Mg3LaPr2Ag3 (Amm2)

This crystal was built from MgLaAg (P-62m) by replacing 66.7% of the La by Y in an ordered pattern, then replacing Y by Pr.

Method
VASP relaxed the cell in PBEsol, with PBE PAW potentials (Mg, Ag, La, Pr), a 500 eV cutoff, Gaussian smearing of 0.1 eV. A copy was also relaxed with the machine-learned potential SevenNet-l3i5.

Computing times, on virtual CPUs of a shared Intel Xeon server
Method | k-points | One run
PBEsol (VASP) | 4×4×7 | 6.9 min on 16 CPUs
SevenNet-l3i5 | n/a | under 1 s on 1 CPU
One run is the wall time to compute the 9-atom cell from scratch, at fixed geometry with those k-points, plus any analysis of its bands, orbitals and charges, which differs between methods.

PBEsol: Without U the 4f levels lie too near the Fermi level. The density of states is a broadened average over interpolated bands, and can be 20% or more from the value at the Fermi level itself. The spins were started parallel, and another order may lie lower.

Structure
data_Mg3LaPr2Ag3
_symmetry_space_group_name_H-M 'Amm2'
_symmetry_Int_Tables_number 38
_cell_length_a 4.362
_cell_length_b 13.257
_cell_length_c 7.633
_cell_angle_alpha 90
_cell_angle_beta 90
_cell_angle_gamma 90
loop_
_atom_site_label
_atom_site_fract_x
_atom_site_fract_y
_atom_site_fract_z
Mg1 0.5 0.3801 0.382
Mg2 0.5 0 0.2378
Ag1 0 0 0.0024
Ag2 0.5 0.1677 0.4989
Pr1 0 0.21 0.208
La1 0 0 0.582

Stability
At 0 K, SevenNet-l3i5 finds no imaginary vibration in a supercell of 18 atoms.

Properties
Property | PBEsol | SevenNet-l3i5
Formation energy (eV/atom) | −0.197 | −0.273
Spin moment per atom (μB) | 0.59 | n/a
Volume per atom (Å³) | 24.52 | 26.13
Bulk modulus (GPa) | n/a | 50
Density of states at E_F (states/eV per atom) | 2.31 | n/a

It has no band gap in PBEsol, and the states at the Fermi level are mainly Pr f. The hybrid HSE06 in the program VASP has no result, as it failed a test of convergence.